Relaxed structures: Sr3SnO

In Sr3SnO, a fraction x of the Sr atoms was replaced by Pb. Every composition used one cell of 5 atoms with 3 of these sites, and the atoms and the lattice relaxed.

Sr3SnO (Pm-3m), relaxed in r2SCAN50+SOC (our DFT code):
{"group": "Pm-3m", "cell": {"a": 5.118}, "sites": [["O", "1b", 0.5, 0.5, 0.5], ["Sn", "1a", 0, 0, 0], ["Sr", "3c", 0, 0.5, 0.5]]}

Sr2PbSnO (P4/mmm), unstable to distortion according to a learned potential, relaxed in LDA (GPAW):
{"group": "P4/mmm", "cell": {"a": 4.966, "c": 5.0}, "sites": [["O", "1d", 0.5, 0.5, 0.5], ["Pb", "1c", 0.5, 0.5, 0], ["Sn", "1a", 0, 0, 0], ["Sr", "2e", 0, 0.5, 0.5]]}

Sr2PbSnO (P4/mmm), unstable to distortion according to a learned potential, relaxed in r2SCAN50+SOC (our DFT code):
{"group": "P4/mmm", "cell": {"a": 4.993, "c": 5.129}, "sites": [["O", "1d", 0.5, 0.5, 0.5], ["Pb", "1c", 0.5, 0.5, 0], ["Sn", "1a", 0, 0, 0], ["Sr", "2e", 0, 0.5, 0.5]]}

Pb3SnO (Pm-3m), unstable to distortion according to a learned potential, relaxed in HSE06 (our DFT code):
{"group": "Pm-3m", "cell": {"a": 5.035}, "sites": [["O", "1b", 0.5, 0.5, 0.5], ["Pb", "3c", 0, 0.5, 0.5], ["Sn", "1a", 0, 0, 0]]}
